Crystal record: Y2AgO2 (I4/mmm)

This crystal was derived from Y2AuO2 (I4/mmm) by replacing Au by Ag.

How was it computed?
r2SCAN: meta-GGA DFT (our DFT code), gave the structure
HSE06: hybrid DFT (our DFT code), relaxed for itself
PBEsol: plane-wave DFT (our DFT code), relaxed for itself
MACE-MPA-0: machine-learned potential, relaxed for itself

Computing times, on virtual CPUs of a shared AMD EPYC server
Method | k-points | One run
r2SCAN (our DFT code) | 11×11×11 | 36 s on 1 CPU
r2SCAN (VASP) | 11×11×11 | not given
PBEsol (our DFT code) | 11×11×11 | 26 s on 1 CPU
MS0 (VASP) | 11×11×11 | not given
r2SCAN+D3(BJ) (our DFT code) | 11×11×11 | 21 s on 1 CPU
HSE06 (our DFT code) | 9×9×9 | 24 s on 6 CPUs
MACE-MPA-0 | n/a | under 1 s on 1 CPU
One run is the wall time to compute the 5-atom cell from scratch, at fixed geometry with those k-points, plus any analysis of its bands, orbitals and charges, which differs between methods.

HSE06 tends to make a metal's bands too wide and its moments too large, so a GGA is often nearer to measurement. The density of states is a broadened average over interpolated bands, and can be 20% or more from the value at the Fermi level itself.

Where are the atoms?
The crystal is tetragonal (I4/mmm). Its primitive cell in POSCAR format:
Y2AgO2
1.0
-3.9074 0 0
0 3.9074 0
1.9537 -1.9537 -5.9641
O Y Ag
2 2 1
Direct
0.75 0.25 0.5
0.25 0.75 0.5
0.6596 0.6596 0.3193
0.3404 0.3404 0.6807
0 0 0

What is known of its stability?
At 0 K, r2SCAN finds no imaginary vibration at the zone centre.

What does the calculation predict?
Property | Method and value
Formation energy (eV/atom) | r2SCAN gives −2.662, HSE06 gives −2.570, PBEsol gives −2.499, MACE-MPA-0 gives −2.494
Volume per atom (Å³) | r2SCAN gives 18.21, HSE06 gives 18.33, PBEsol gives 17.70, MACE-MPA-0 gives 18.66
Bulk modulus (GPa) | HSE06 gives 79, PBEsol gives 84, MACE-MPA-0 gives 73
Density of states at E_F (states/eV per atom) | r2SCAN gives 0.18, HSE06 gives 0.15, PBEsol gives 0.20
Shear modulus (GPa) | HSE06 gives 38, PBEsol gives 36, MACE-MPA-0 gives 32
Debye temperature from elasticity (K) | HSE06 gives 323, PBEsol gives 313, MACE-MPA-0 gives 300
Highest phonon at Γ (cm⁻¹) | r2SCAN gives 525, HSE06 gives 523, PBEsol gives 524, MACE-MPA-0 gives 447

It has no band gap in r2SCAN. It has none in HSE06 either.